Relaxed structures: CoPt2Pd2

Films of CoPt2Pd2 with (110) faces were cut to different thicknesses. Each has the bulk's composition, and bare surfaces. Indices refer to the conventional cell of the ordered crystal (I4/mmm). The in-plane lattice was held at the bulk's, and all atoms relaxed.

The (110) surface of CoPt2Pd2 (I4/mmm), 3.8 Å film, spin-polarized, relaxed in r2SCAN:
10
Lattice="9.9242 0.014 0 -0.7485 3.7671 0 0 0 14.9092" pbc="T T F"
Pt 1.739 0.345 6.54
Pd 5.798 1.152 6.512
Pd 3.378 2.629 6.512
Pt 7.437 3.436 6.54
Co -0.374 1.884 6.565
Co 0 0 8.344
Pd 3.752 0.746 8.397
Pt 7.811 1.552 8.369
Pt 1.364 2.229 8.369
Pd 5.423 3.036 8.397

The (110) surface of CoPt2Pd2 (I4/mmm), 5.7 Å film, spin-polarized, relaxed in r2SCAN:
15
Lattice="9.9242 0.014 0 -0.7485 3.7671 0 0 0 16.8183" pbc="T T F"
Pt 1.756 0.349 6.541
Pd 5.803 1.153 6.466
Pd 3.373 2.628 6.466
Pt 7.42 3.432 6.541
Co -0.374 1.884 6.599
Co 0 0 8.409
Pd 3.813 0.758 8.409
Pt 7.766 1.543 8.409
Pt 1.41 2.238 8.409
Pd 5.363 3.023 8.409
Co -0.374 1.884 10.219
Pt 1.756 0.349 10.277
Pt 7.42 3.432 10.277
Pd 5.803 1.153 10.353
Pd 3.373 2.628 10.353

The (110) surface of CoPt2Pd2 (I4/mmm), 7.6 Å film, spin-polarized, relaxed in r2SCAN:
20
Lattice="9.9242 0.014 0 -0.7485 3.7671 0 0 0 18.7275" pbc="T T F"
Pd 5.801 1.153 6.424
Pd 3.375 2.629 6.424
Pt 1.758 0.349 6.552
Co -0.374 1.884 6.642
Pt 7.418 3.432 6.552
Co 0 0 8.413
Pd 3.812 0.757 8.369
Pt 7.751 1.54 8.425
Pt 1.425 2.241 8.425
Pd 5.364 3.024 8.369
Pt 1.799 0.357 10.302
Co -0.374 1.884 10.315
Pt 7.377 3.424 10.302
Pd 5.738 1.14 10.358
Pd 3.437 2.641 10.358
Co 0 0 12.086
Pt 7.792 1.548 12.176
Pt 1.383 2.233 12.176
Pd 3.749 0.745 12.304
Pd 5.427 3.036 12.304
